Relaxed structures: BaHg2

One point defect at a time was put into BaHg2: Ba vacancy; Hg vacancy. The perfect cell has 24 atoms. Its lattice was held, and the atoms relaxed.

A neutral Ba vacancy in BaHg2 (Imma), 24-atom cell, relaxed in r2SCAN:
{"group": "Fmm2", "cell": {"a": 10.383, "b": 16.288, "c": 17.873}, "sites": [["Ba", "4a", 0, 0, 0.8613], ["Ba", "8b", 0.25, 0.25, 0.1083], ["Ba", "8c", 0, 0.2395, 0.3889], ["Ba", "8d", 0.2432, 0, 0.1447], ["Hg", "8c", 0, 0.0982, 0.5415], ["Hg", "8c", 0, 0.1033, 0.0407], ["Hg", "8c", 0, 0.1412, 0.7078], ["Hg", "8c", 0, 0.1469, 0.2089], ["Hg", "16e", 0.2459, 0.1014, 0.4571], ["Hg", "16e", 0.2484, 0.1457, 0.7929]]}

A neutral Ba vacancy in BaHg2 (Imma), 24-atom cell, relaxed in PBEsol:
{"group": "Fmm2", "cell": {"a": 10.251, "b": 15.833, "c": 17.542}, "sites": [["Ba", "4a", 0, 0, 0.8561], ["Ba", "8b", 0.25, 0.25, 0.1034], ["Ba", "8c", 0, 0.2387, 0.3928], ["Ba", "8d", 0.2422, 0, 0.1498], ["Hg", "8c", 0, 0.0953, 0.5439], ["Hg", "8c", 0, 0.0988, 0.0404], ["Hg", "8c", 0, 0.148, 0.7077], ["Hg", "8c", 0, 0.1512, 0.208], ["Hg", "16e", 0.2448, 0.0965, 0.4558], ["Hg", "16e", 0.2484, 0.151, 0.793]]}

A neutral Hg vacancy in BaHg2 (Imma), 24-atom cell, relaxed in r2SCAN:
23
Lattice="5.1916 -8.1442 0 5.1916 8.1442 0 -5.1916 0 8.9363" pbc="T T T"
Ba 5.182 -2.059 0.167
Ba 5.201 6.086 0.167
Hg 2.596 -4.369 1.494
Hg 7.787 0.245 1.477
Hg 2.596 3.953 1.474
Hg 5.185 -4.281 2.981
Hg 0.025 0.2 2.961
Hg 5.166 0.2 2.961
Hg 5.198 3.863 2.981
Ba 2.596 -2.02 4.261
Ba 2.596 6.055 4.296
Ba 2.596 2.032 4.621
Ba 2.596 -6.076 4.665
Hg -0.005 -3.856 5.965
Hg 0.007 -0.228 5.961
Hg 5.184 -0.228 5.961
Hg 0.005 4.288 5.965
Hg 2.596 -3.825 7.429
Hg -2.596 -0.258 7.47
Hg 2.596 -0.228 7.45
Hg 2.596 4.237 7.467
Ba 0.053 -6.13 8.791
Ba -0.053 2.014 8.791

A neutral Hg vacancy in BaHg2 (Imma), 24-atom cell, relaxed in PBEsol:
23
Lattice="5.1254 -7.9167 0 5.1254 7.9167 0 -5.1254 0 8.7708" pbc="T T T"
Ba 5.119 -2.01 0.3
Ba 5.131 5.907 0.3
Hg 7.688 0.387 1.421
Hg 2.563 3.726 1.443
Hg 2.563 -4.376 1.457
Hg 5.122 -4.313 2.937
Hg 0.031 0.381 2.912
Hg 5.094 0.381 2.912
Hg 5.128 3.604 2.937
Ba 2.563 -1.942 4.041
Ba 2.563 5.906 4.074
Ba 2.563 -5.898 4.697
Ba 2.563 2.005 4.706
Hg -0.005 -3.589 5.846
Hg 0.013 -0.376 5.837
Hg 5.112 -0.376 5.837
Hg 0.005 4.328 5.846
Hg 2.563 -3.58 7.291
Hg -2.563 -0.416 7.323
Hg 2.563 -0.397 7.322
Hg 2.563 4.28 7.346
Ba 0.072 -5.961 8.508
Ba -0.072 1.955 8.508
